Trigonal Ni3Au2In2 from first principles

The starting structure is a calculated one from the Alexandria database (agm005558554).

We optimised the atoms and lattice with plane-wave r2SCAN in our DFT code, keeping the symmetry. For comparison we relaxed it with PBEsol (our DFT code), the machine-learned potential MACE-MPA-0 and the hybrid HSE06 (our DFT code).

Computing times, on virtual CPUs of a shared AMD EPYC server
Method | k-points | One run
r2SCAN (our DFT code) | 11×11×11 | 2 min on 1 CPU
r2SCAN (VASP) | 11×11×11 | not given
PBEsol (our DFT code) | 11×11×11 | 72 s on 1 CPU
r2SCAN (our DFT code, second run) | 11×11×11 | 52 s on 1 CPU
HSE06 (our DFT code) | 10×10×10 | 38 s on 16 CPUs
HISS (our DFT code) | 10×10×10 | 35 s on 16 CPUs
MACE-MPA-0 | n/a | under 1 s on 1 CPU
One run is the wall time to compute the 7-atom cell from scratch, at fixed geometry with those k-points, plus any analysis of its bands, orbitals and charges, which differs between methods.

The properties listed below are for a state with no moment on Ni. HSE06 tends to make a metal's bands too wide and its moments too large, so a GGA is often nearer to measurement. The density of states is a broadened average over interpolated bands, and can be 20% or more from the value at the Fermi level itself. The k-mesh alone can make changes of about 3% in the density of states, so its trend here is hardly resolved.

Property | r2SCAN | PBEsol | MACE-MPA-0 | HSE06
Formation energy (eV/atom) | −0.052 | −0.067 | −0.061 | −0.075
Bulk modulus (GPa) | n/a | 142 | 113 | n/a
Density of states within 0.4 eV of E_F (states/eV per atom) | 0.57 | 0.60 | n/a | 0.40
Shear modulus (GPa) | n/a | 30 | 26 | n/a

At 0 K, PBEsol finds no imaginary vibration at the zone centre.

Trigonal, R-3m (No. 166, hexagonal axes), with a = 4.340 Å, c = 20.235 Å
Ni 3a (0, 0, 0), 6c (0, 0, 0.2589)
In 6c (0, 0, 0.3896)
Au 6c (0, 0, 0.1302)